Relaxed structures: HfTe

The crystal structure of HfTe was changed from P-6m2 to wurtzite or I41md. The composition was held, and the atoms and the lattice relaxed within each structure's symmetry.

HfTe (P-6m2), relaxed in MS-PBEl (VASP):
{"group": "P-6m2", "cell": {"a": 3.704, "c": 3.856}, "sites": [["Hf", "1e", "2/3", "1/3", 0], ["Te", "1b", 0, 0, 0.5]]}

HfTe (P-6m2), relaxed in optB88-vdW (CP2K):
{"group": "P-6m2", "cell": {"a": 3.78, "c": 3.892}, "sites": [["Hf", "1e", "2/3", "1/3", 0], ["Te", "1b", 0, 0, 0.5]]}

HfTe (P63mc), unstable to distortion according to a learned potential, relaxed in r2SCAN (our DFT code):
{"group": "P6_3mc", "cell": {"a": 3.685, "c": 9.438}, "sites": [["Hf", "2b", "1/3", "2/3", 0.038], ["Te", "2b", "1/3", "2/3", 0.338]]}

HfTe (P63mc), unstable to distortion according to a learned potential, relaxed in PBEsol (our DFT code):
{"group": "P6_3mc", "cell": {"a": 3.589, "c": 9.457}, "sites": [["Hf", "2b", "1/3", "2/3", 0.0397], ["Te", "2b", "1/3", "2/3", 0.3363]]}

HfTe (P63mc), unstable to distortion according to a learned potential, relaxed in LDA (GPAW):
{"group": "P6_3mc", "cell": {"a": 3.554, "c": 9.361}, "sites": [["Hf", "2b", "1/3", "2/3", 0.0398], ["Te", "2b", "1/3", "2/3", 0.3362]]}

HfTe (P63mc), unstable to distortion according to a learned potential, relaxed in MS-PBEl (VASP):
{"group": "P6_3mc", "cell": {"a": 3.613, "c": 9.496}, "sites": [["Hf", "2b", "1/3", "2/3", 0.039], ["Te", "2b", "1/3", "2/3", 0.337]]}

HfTe (P63mc), unstable to distortion according to a learned potential, relaxed in SCAN (VASP):
{"group": "P6_3mc", "cell": {"a": 3.624, "c": 9.435}, "sites": [["Hf", "2b", "1/3", "2/3", 0.0386], ["Te", "2b", "1/3", "2/3", 0.3374]]}

HfTe (P63mc), unstable to distortion according to a learned potential, relaxed in optB88-vdW (CP2K):
{"group": "P6_3mc", "cell": {"a": 3.707, "c": 9.517}, "sites": [["Hf", "2b", "1/3", "2/3", 0.0382], ["Te", "2b", "1/3", "2/3", 0.3378]]}

HfTe (I41md), relaxed in LDA (GPAW):
{"group": "I4_1md", "cell": {"a": 3.721, "c": 12.802}, "sites": [["Hf", "4a", 0, 0, 0.75], ["Te", "4a", 0, 0, 0.3329]]}

HfTe (I41md), relaxed in MS-PBEl (VASP):
{"group": "I4_1md", "cell": {"a": 3.769, "c": 12.96}, "sites": [["Hf", "4a", 0, 0, 0.7499], ["Te", "4a", 0, 0, 0.333]]}

HfTe (I41md), relaxed in SCAN (VASP):
{"group": "I4_1md", "cell": {"a": 3.759, "c": 12.955}, "sites": [["Hf", "4a", 0, 0, 0.7499], ["Te", "4a", 0, 0, 0.333]]}

HfTe (I41md), relaxed in optB88-vdW (CP2K):
{"group": "I4_1md", "cell": {"a": 3.824, "c": 13.2}, "sites": [["Hf", "4a", 0, 0, 0.7499], ["Te", "4a", 0, 0, 0.333]]}
